Relaxed structures: Mg2Zr2Al

In Mg2Zr2Al, every Al atom was replaced by Li or Hg. Each began in the structure of Mg2Zr2Al, and the atoms and the lattice relaxed within its symmetry.

Mg2Zr2Al (I4/mmm), relaxed in rev-vdW-DF2 (VASP):
{"group": "I4/mmm", "cell": {"a": 3.029, "c": 22.79}, "sites": [["Al", "2a", 0, 0, 0], ["Mg", "4e", 0, 0, 0.196], ["Zr", "4e", 0, 0, 0.4118]]}

Mg2Zr2Al (I4/mmm), relaxed in revTPSS (VASP):
{"group": "I4/mmm", "cell": {"a": 3.028, "c": 22.739}, "sites": [["Al", "2a", 0, 0, 0], ["Mg", "4e", 0, 0, 0.1957], ["Zr", "4e", 0, 0, 0.4122]]}

Mg2Zr2Al (I4/mmm), relaxed in OFR2 (VASP):
{"group": "I4/mmm", "cell": {"a": 3.018, "c": 22.685}, "sites": [["Al", "2a", 0, 0, 0], ["Mg", "4e", 0, 0, 0.1965], ["Zr", "4e", 0, 0, 0.4116]]}

Mg2Zr2Al (I4/mmm), relaxed in HSE06 (our DFT code):
{"group": "I4/mmm", "cell": {"a": 3.041, "c": 22.817}, "sites": [["Al", "2a", 0, 0, 0], ["Mg", "4e", 0, 0, 0.1958], ["Zr", "4e", 0, 0, 0.4123]]}

Mg2Zr2Al (I4/mmm), relaxed in HSE12 (our DFT code):
{"group": "I4/mmm", "cell": {"a": 3.039, "c": 22.811}, "sites": [["Al", "2a", 0, 0, 0], ["Mg", "4e", 0, 0, 0.1958], ["Zr", "4e", 0, 0, 0.4123]]}

Mg2Zr2Li (I4/mmm), relaxed in PBEsol (our DFT code):
{"group": "I4/mmm", "cell": {"a": 3.07, "c": 21.722}, "sites": [["Li", "2a", 0, 0, 0], ["Mg", "4e", 0, 0, 0.1976], ["Zr", "4e", 0, 0, 0.4052]]}

Mg2Zr2Li (I4/mmm), relaxed in OFR2 (VASP):
{"group": "I4/mmm", "cell": {"a": 3.086, "c": 21.683}, "sites": [["Li", "2a", 0, 0, 0], ["Mg", "4e", 0, 0, 0.1988], ["Zr", "4e", 0, 0, 0.4039]]}

Mg2Zr2Li (I4/mmm), relaxed in HSE06 (our DFT code) (doubtful: it relaxed to a cell whose proportions differ from the given one's by over 8%):
{"group": "I4/mmm", "cell": {"a": 3.268, "c": 19.545}, "sites": [["Li", "2a", 0, 0, 0], ["Mg", "4e", 0, 0, 0.1964], ["Zr", "4e", 0, 0, 0.4145]]}

Mg2Zr2Li (I4/mmm), relaxed in HSE12 (our DFT code) (doubtful: it relaxed to a cell whose proportions differ from the given one's by over 8%):
{"group": "I4/mmm", "cell": {"a": 3.274, "c": 19.441}, "sites": [["Li", "2a", 0, 0, 0], ["Mg", "4e", 0, 0, 0.1967], ["Zr", "4e", 0, 0, 0.4147]]}

Mg2Zr2Hg (I4/mmm), relaxed in PBEsol (our DFT code):
{"group": "I4/mmm", "cell": {"a": 3.155, "c": 21.402}, "sites": [["Hg", "2a", 0, 0, 0], ["Mg", "4e", 0, 0, 0.199], ["Zr", "4e", 0, 0, 0.4037]]}

Mg2Zr2Hg (I4/mmm), relaxed in rev-vdW-DF2 (VASP):
{"group": "I4/mmm", "cell": {"a": 3.182, "c": 21.37}, "sites": [["Hg", "2a", 0, 0, 0], ["Mg", "4e", 0, 0, 0.1996], ["Zr", "4e", 0, 0, 0.4027]]}

Mg2Zr2Hg (I4/mmm), relaxed in revTPSS (VASP):
{"group": "I4/mmm", "cell": {"a": 3.181, "c": 21.29}, "sites": [["Hg", "2a", 0, 0, 0], ["Mg", "4e", 0, 0, 0.1994], ["Zr", "4e", 0, 0, 0.4035]]}

Mg2Zr2Hg (I4/mmm), relaxed in OFR2 (VASP):
{"group": "I4/mmm", "cell": {"a": 3.165, "c": 21.282}, "sites": [["Hg", "2a", 0, 0, 0], ["Mg", "4e", 0, 0, 0.2004], ["Zr", "4e", 0, 0, 0.4026]]}

Mg2Zr2Hg (I4/mmm), relaxed in HSE06 (our DFT code):
{"group": "I4/mmm", "cell": {"a": 3.182, "c": 21.56}, "sites": [["Hg", "2a", 0, 0, 0], ["Mg", "4e", 0, 0, 0.1993], ["Zr", "4e", 0, 0, 0.4026]]}

Mg2Zr2Hg (I4/mmm), relaxed in HSE12 (our DFT code):
{"group": "I4/mmm", "cell": {"a": 3.19, "c": 21.428}, "sites": [["Hg", "2a", 0, 0, 0], ["Mg", "4e", 0, 0, 0.1993], ["Zr", "4e", 0, 0, 0.4025]]}
